Relaxed structures: CoAuGeSi

Biaxial strain was applied to CoAuGeSi in the (010) plane. Positive strain is tensile. Indices refer to the conventional cell of the ordered crystal (Pmn21). The atoms and the rest of the lattice relaxed, so that the only stress is the imposed one.

CoAuGeSi (Pmn21), -1.2% biaxial strain in the (010) plane, relaxed in PBEsol (GPAW):
{"group": "Pmn2_1", "cell": {"a": 3.528, "b": 5.558, "c": 5.908}, "sites": [["Au", "2a", 0, 0.7616, 0.8194], ["Co", "2a", 0, 0.2664, 0.6938], ["Ge", "2a", 0, 0.9061, 0.4055], ["Si", "2a", 0, 0.44, 0.0813]]}

CoAuGeSi (Pmn21), -2.4% biaxial strain in the (010) plane, relaxed in PBEsol (GPAW):
{"group": "Pmn2_1", "cell": {"a": 3.486, "b": 5.641, "c": 5.836}, "sites": [["Au", "2a", 0, 0.7622, 0.8217], ["Co", "2a", 0, 0.2684, 0.6939], ["Ge", "2a", 0, 0.9065, 0.4055], ["Si", "2a", 0, 0.4378, 0.0789]]}

CoAuGeSi (Pmn21), -3.6% biaxial strain in the (010) plane, relaxed in PBEsol (GPAW):
{"group": "Pmn2_1", "cell": {"a": 3.443, "b": 5.733, "c": 5.764}, "sites": [["Au", "2a", 0, 0.7632, 0.8236], ["Co", "2a", 0, 0.271, 0.6942], ["Ge", "2a", 0, 0.9067, 0.4052], ["Si", "2a", 0, 0.437, 0.077]]}

CoAuGeSi (Pmn21), -3.6% biaxial strain in the (010) plane, other dimensions held, relaxed in PBEsol (GPAW):
{"group": "Pmn2_1", "cell": {"a": 3.443, "b": 5.481, "c": 5.764}, "sites": [["Au", "2a", 0, 0.7646, 0.8227], ["Co", "2a", 0, 0.2695, 0.6911], ["Ge", "2a", 0, 0.9029, 0.4054], ["Si", "2a", 0, 0.4365, 0.0808]]}
